Relaxed structures: ScLiSn

One point defect at a time was put into ScLiSn: Sc vacancy; Sn vacancy; Sc-on-Sn antisite. The perfect cell has 24 atoms. Its lattice was held, and the atoms relaxed.

A neutral Sc-on-Sn antisite in ScLiSn (F-43m), 24-atom cell, relaxed in PBE (GPAW):
{"group": "F-43m", "cell": {"a": 12.656}, "sites": [["Li", "16e", 0.1261, 0.1261, 0.6261], ["Li", "16e", 0.1291, 0.1291, 0.1291], ["Sc", "4a", 0, 0, 0], ["Sc", "4c", 0.25, 0.25, 0.25], ["Sc", "4d", 0.25, 0.25, 0.75], ["Sc", "24f", 0, 0, 0.2581], ["Sn", "4b", 0, 0, 0.5], ["Sn", "24g", 0.0015, 0.25, 0.75]]}
